Crystal record: Pd2Au4In5Sn3 (P1)

Pd2Au4In5Sn3 was modelled from PdAu2Sn4 (C2/m) by replacing 62.5% of the Sn by In in an ordered pattern.

Method
PBEsol: plane-wave DFT (VASP), gave the structure
PET-OMAD-S: machine-learned potential, relaxed for itself

Computing times, on virtual CPUs of a shared Intel Xeon server
Method | k-points | One run
PBEsol (VASP) | 6×6×5 | 3 min on 16 CPUs
r2SCAN (VASP) | 6×6×5 | 9.6 min on 16 CPUs
MS0 (VASP) | 6×6×5 | 6.8 min on 16 CPUs
PET-OMAD-S | n/a | under 1 s on 1 CPU
One run is the wall time to compute the 14-atom cell from scratch, at fixed geometry with those k-points, plus any analysis of its bands, orbitals and charges, which differs between methods.

The density of states is a broadened average over interpolated bands, and can be 20% or more from the value at the Fermi level itself. The k-mesh alone changes the proportions of a cell here by 1.3%, so axial ratios and single lattice constants are uncertain by about that much.

Structure
The crystal is triclinic (P1). Its primitive cell in POSCAR format:
Pd2Au4In5Sn3
1.0
6.7248 -1.9387 0.1399
3.2301 1.9391 5.9922
-3.4831 -3.8435 5.8334
Pd In Sn Au
2 5 3 4
Direct
0.0002 0.9996 0.0003
0.5005 0.4997 0.4995
0.9134 0.28 0.179
0.4204 0.781 0.6784
0.5326 0.2237 0.8458
0.468 0.7781 0.1534
0.9668 0.2747 0.6535
0.0843 0.7182 0.824
0.5764 0.2206 0.3205
0.0381 0.723 0.345
0.2274 0.2589 0.0133
0.7367 0.7554 0.5153
0.771 0.7414 0.9882
0.2642 0.2457 0.4839

Properties
Formation energy (eV/atom): PBEsol gives −0.272, PET-OMAD-S gives −0.266
Volume per atom (Å³): PBEsol gives 21.94, PET-OMAD-S gives 21.79
Bulk modulus (GPa): PET-OMAD-S gives 66
Density of states within 0.4 eV of E_F (states/eV per atom): PBEsol gives 0.36

It has no band gap in PBEsol.

Stability
At 0 K, PET-OMAD-S finds no imaginary vibration in a supercell of 28 atoms.